Relaxed structures: BaO6Cl2

In BaO6Cl2, one Cl atom in 8 was replaced by S or Se. All runs used one cell of 36 atoms, in which the atoms and the lattice relaxed.

S substituting for Cl in BaO6Cl2 (Fdd2), 1 in 8, spin-polarized, relaxed in HSE06:
36
Lattice="0.0183 -0.0037 7.8284 -5.9642 6.6902 -0.017 -5.9856 -6.7091 -0.0107" pbc="T T T"
O -9.153 -1.479 0.112
O -2.76 1.422 0.113
Cl -8.357 -0.28 0.465
Cl -3.594 0.247 0.474
O -2.599 -0.787 0.886
O -9.382 0.732 0.865
O -7.583 -0.594 1.667
O -4.363 0.598 1.668
Ba -3.029 -3.381 1.912
O -5.765 -4.793 2.057
O -6.13 4.876 2.079
Cl -6.589 -3.618 2.437
S -5.436 3.676 2.57
O -5.584 -2.59 2.845
O -6.41 2.602 2.87
O -7.343 -3.975 3.638
O -4.508 3.923 3.666
Ba -5.969 0.004 3.872
O -3.178 -1.47 4.017
O -8.766 1.431 4.018
Cl -2.373 -0.276 4.378
Cl -9.553 0.228 4.385
O -8.523 -0.762 4.82
O -3.386 0.728 4.82
O -1.572 -0.619 5.555
O -10.347 0.56 5.569
Ba -8.938 -3.372 5.844
O -6.163 -1.913 5.978
O -5.75 1.884 5.991
Cl -5.354 -3.104 6.332
Cl -6.559 3.071 6.363
O -6.366 -4.115 6.763
O -5.546 4.091 6.767
O -4.561 -2.769 7.516
O -7.321 2.731 7.565
Ba 0.003 -0.002 7.799

S substituting for Cl in BaO6Cl2 (Fdd2), 1 in 8, spin-polarized, relaxed in PBEsol:
36
Lattice="0.018 -0.0044 7.7219 -5.8901 6.6585 -0.0173 -5.9039 -6.6707 -0.0099" pbc="T T T"
O -9.1 -1.478 0.103
O -2.669 1.435 0.102
Cl -8.255 -0.281 0.45
Cl -3.543 0.256 0.451
O -2.549 -0.797 0.897
O -9.272 0.757 0.885
O -7.454 -0.63 1.648
O -4.343 0.631 1.64
Ba -2.979 -3.356 1.89
O -5.629 -4.783 2.022
O -6.132 4.854 2.04
Cl -6.494 -3.604 2.389
S -5.374 3.663 2.518
O -5.491 -2.557 2.834
O -6.329 2.556 2.845
O -7.282 -3.986 3.584
O -4.429 3.952 3.614
Ba -5.886 0 3.824
O -3.197 -1.47 3.953
O -8.591 1.444 3.953
Cl -2.345 -0.278 4.305
Cl -9.42 0.239 4.312
O -8.394 -0.769 4.79
O -3.35 0.75 4.784
O -1.513 -0.653 5.474
O -10.249 0.601 5.486
Ba -8.819 -3.348 5.768
O -6.141 -1.889 5.888
O -5.613 1.867 5.893
Cl -5.288 -3.081 6.235
Cl -6.468 3.053 6.255
O -6.294 -4.114 6.703
O -5.462 4.094 6.701
O -4.465 -2.713 7.412
O -7.267 2.681 7.446
Ba 0.005 -0.003 7.696

S substituting for Cl in BaO6Cl2 (Fdd2), 1 in 8, spin-polarized, relaxed in r2SCAN:
36
Lattice="0.0182 -0.0039 7.6932 -5.9254 6.7189 -0.0168 -5.9382 -6.7302 -0.0105" pbc="T T T"
O -9.155 -1.465 0.117
O -2.692 1.428 0.116
Cl -8.306 -0.275 0.446
Cl -3.564 0.251 0.438
O -2.586 -0.803 0.883
O -9.304 0.764 0.884
O -7.498 -0.622 1.629
O -4.375 0.613 1.615
Ba -2.991 -3.383 1.898
O -5.667 -4.807 2.029
O -6.179 4.875 2.057
Cl -6.53 -3.63 2.372
S -5.412 3.694 2.515
O -5.543 -2.584 2.819
O -6.341 2.579 2.834
O -7.33 -4.001 3.553
O -4.46 3.98 3.591
Ba -5.919 -0.001 3.825
O -3.211 -1.46 3.951
O -8.639 1.438 3.955
Cl -2.357 -0.271 4.28
Cl -9.472 0.239 4.292
O -8.465 -0.773 4.77
O -3.345 0.757 4.763
O -1.514 -0.64 5.434
O -10.308 0.595 5.454
Ba -8.87 -3.375 5.763
O -6.174 -1.929 5.88
O -5.645 1.905 5.885
Cl -5.319 -3.115 6.206
Cl -6.503 3.086 6.224
O -6.308 -4.149 6.675
O -5.516 4.128 6.679
O -4.488 -2.755 7.369
O -7.317 2.719 7.396
Ba 0.007 -0.004 7.683

S substituting for Cl in BaO6Cl2 (Fdd2), 1 in 8, spin-polarized, relaxed in r2SCAN+D3(BJ):
36
Lattice="0.0114 -0.0044 7.6312 -5.8899 6.6967 -0.012 -5.9026 -6.708 -0.0048" pbc="T T T"
O -9.112 -1.468 0.129
O -2.671 1.438 0.128
Cl -8.254 -0.28 0.44
Cl -3.553 0.263 0.435
O -2.585 -0.794 0.886
O -9.243 0.76 0.892
O -7.429 -0.628 1.609
O -4.373 0.628 1.603
Ba -2.978 -3.37 1.892
O -5.626 -4.804 2.026
O -6.153 4.867 2.05
Cl -6.502 -3.634 2.361
S -5.375 3.684 2.484
O -5.526 -2.578 2.803
O -6.298 2.573 2.828
O -7.296 -4.01 3.543
O -4.394 3.969 3.533
Ba -5.89 -0.003 3.806
O -3.208 -1.463 3.926
O -8.588 1.445 3.937
Cl -2.344 -0.276 4.238
Cl -9.431 0.25 4.261
O -8.433 -0.766 4.747
O -3.321 0.751 4.74
O -1.482 -0.65 5.374
O -10.275 0.61 5.413
Ba -8.823 -3.363 5.732
O -6.149 -1.912 5.843
O -5.606 1.889 5.848
Cl -5.287 -3.101 6.147
Cl -6.478 3.063 6.177
O -6.267 -4.13 6.643
O -5.502 4.114 6.63
O -4.428 -2.739 7.286
O -7.29 2.691 7.348
Ba -0.004 -0.004 7.626

Se substituting for Cl in BaO6Cl2 (Fdd2), 1 in 8, spin-polarized, relaxed in HSE06:
36
Lattice="0.0239 -0.0277 7.862 -5.9977 6.7147 -0.0422 -5.9939 -6.7117 0.0055" pbc="T T T"
O -9.208 -1.498 0.149
O -2.796 1.456 0.097
Cl -8.404 -0.304 0.511
Cl -3.632 0.285 0.472
O -2.647 -0.747 0.897
O -9.421 0.727 0.872
O -7.665 -0.622 1.735
O -4.401 0.663 1.662
Ba -3.028 -3.391 1.925
O -6.234 4.955 1.968
O -5.761 -4.789 2.056
Se -5.379 3.622 2.42
Cl -6.587 -3.627 2.464
O -5.585 -2.587 2.844
O -6.501 2.489 2.859
O -7.298 -3.997 3.688
O -4.386 3.94 3.677
Ba -5.985 -0.017 3.897
O -3.199 -1.465 4.018
O -8.846 1.461 4.051
Cl -2.381 -0.285 4.394
Cl -9.585 0.236 4.43
O -3.386 0.732 4.825
O -8.524 -0.708 4.901
O -1.602 -0.644 5.581
O -10.408 0.554 5.6
Ba -8.928 -3.365 5.866
O -6.162 -1.928 6.015
O -5.759 1.875 6.003
Cl -5.359 -3.124 6.366
Cl -6.567 3.059 6.378
O -6.378 -4.123 6.813
O -5.554 4.088 6.76
O -4.549 -2.793 7.538
O -7.306 2.724 7.597
Ba -0.018 -0.005 7.807

Se substituting for Cl in BaO6Cl2 (Fdd2), 1 in 8, spin-polarized, relaxed in PBEsol:
36
Lattice="0.0181 -0.0245 7.75 -5.9327 6.6869 -0.0347 -5.9072 -6.6645 0.007" pbc="T T T"
O -2.704 1.475 0.082
O -9.16 -1.496 0.161
Cl -8.311 -0.301 0.512
Cl -3.586 0.31 0.452
O -2.612 -0.746 0.917
O -9.321 0.757 0.902
O -4.385 0.727 1.635
O -7.544 -0.644 1.734
Ba -2.969 -3.358 1.9
O -6.266 4.93 1.935
O -5.636 -4.772 2.018
Cl -6.497 -3.598 2.403
Se -5.329 3.614 2.37
O -5.491 -2.543 2.817
O -6.438 2.449 2.852
O -7.248 -3.981 3.622
O -4.326 3.994 3.63
Ba -5.896 -0.012 3.85
O -3.218 -1.46 3.952
O -8.683 1.493 3.993
Cl -2.35 -0.284 4.321
Cl -9.455 0.26 4.365
O -3.344 0.761 4.784
O -8.395 -0.696 4.882
O -1.547 -0.679 5.503
O -10.317 0.603 5.523
Ba -8.815 -3.322 5.783
O -6.132 -1.894 5.921
O -5.616 1.86 5.912
Cl -5.29 -3.099 6.252
Cl -6.479 3.038 6.276
O -6.307 -4.114 6.737
O -5.48 4.097 6.696
O -4.439 -2.748 7.412
O -7.248 2.668 7.49
Ba -0.027 -0.009 7.707

Se substituting for Cl in BaO6Cl2 (Fdd2), 1 in 8, spin-polarized, relaxed in r2SCAN:
36
Lattice="0.0291 -0.0265 7.7298 -5.9646 6.7481 -0.0446 -5.9394 -6.726 0.0002" pbc="T T T"
O -2.729 1.46 0.097
O -9.213 -1.477 0.155
Cl -3.602 0.284 0.429
Cl -8.354 -0.296 0.5
O -2.632 -0.764 0.892
O -9.345 0.766 0.889
O -4.42 0.67 1.597
O -7.594 -0.648 1.714
Ba -2.982 -3.388 1.907
O -6.283 4.965 1.948
O -5.666 -4.798 2.021
Cl -6.528 -3.628 2.386
Se -5.349 3.657 2.365
O -5.538 -2.575 2.809
O -6.434 2.479 2.818
O -7.295 -4.005 3.587
O -4.355 4.023 3.621
Ba -5.927 -0.013 3.846
O -3.221 -1.455 3.95
O -8.702 1.475 3.979
Cl -2.357 -0.28 4.299
Cl -9.491 0.255 4.334
O -3.338 0.762 4.762
O -8.458 -0.709 4.862
O -1.546 -0.665 5.47
O -10.363 0.606 5.472
Ba -8.854 -3.361 5.784
O -6.153 -1.931 5.914
O -5.642 1.904 5.895
Cl -5.309 -3.128 6.231
Cl -6.506 3.08 6.234
O -6.309 -4.148 6.711
O -5.523 4.133 6.673
O -4.46 -2.781 7.385
O -7.301 2.716 7.421
Ba -0.009 -0.006 7.695

Se substituting for Cl in BaO6Cl2 (Fdd2), 1 in 8, spin-polarized, relaxed in r2SCAN+D3(BJ):
36
Lattice="0.0214 -0.0272 7.6625 -5.9264 6.726 -0.039 -5.9032 -6.7055 0.0066" pbc="T T T"
O -2.716 1.464 0.107
O -9.175 -1.48 0.168
Cl -3.593 0.285 0.415
Cl -8.303 -0.304 0.498
O -2.63 -0.76 0.893
O -9.281 0.768 0.884
O -4.436 0.667 1.566
O -7.54 -0.656 1.709
Ba -2.966 -3.375 1.903
O -6.249 4.958 1.947
O -5.622 -4.799 2.021
Se -5.306 3.646 2.328
Cl -6.497 -3.64 2.386
O -5.521 -2.569 2.787
O -6.384 2.48 2.825
O -4.26 4.01 3.539
O -7.238 -4.024 3.599
Ba -5.899 -0.015 3.827
O -3.224 -1.456 3.922
O -8.646 1.478 3.958
Cl -2.348 -0.283 4.251
Cl -9.448 0.262 4.297
O -3.318 0.762 4.727
O -8.428 -0.701 4.849
O -1.52 -0.669 5.408
O -10.341 0.621 5.413
Ba -8.808 -3.35 5.75
O -6.124 -1.912 5.881
O -5.6 1.892 5.855
Cl -5.279 -3.117 6.169
Cl -6.48 3.057 6.185
O -5.51 4.128 6.604
O -6.271 -4.124 6.688
O -4.386 -2.774 7.289
O -7.257 2.691 7.383
Ba -0.022 -0.003 7.632
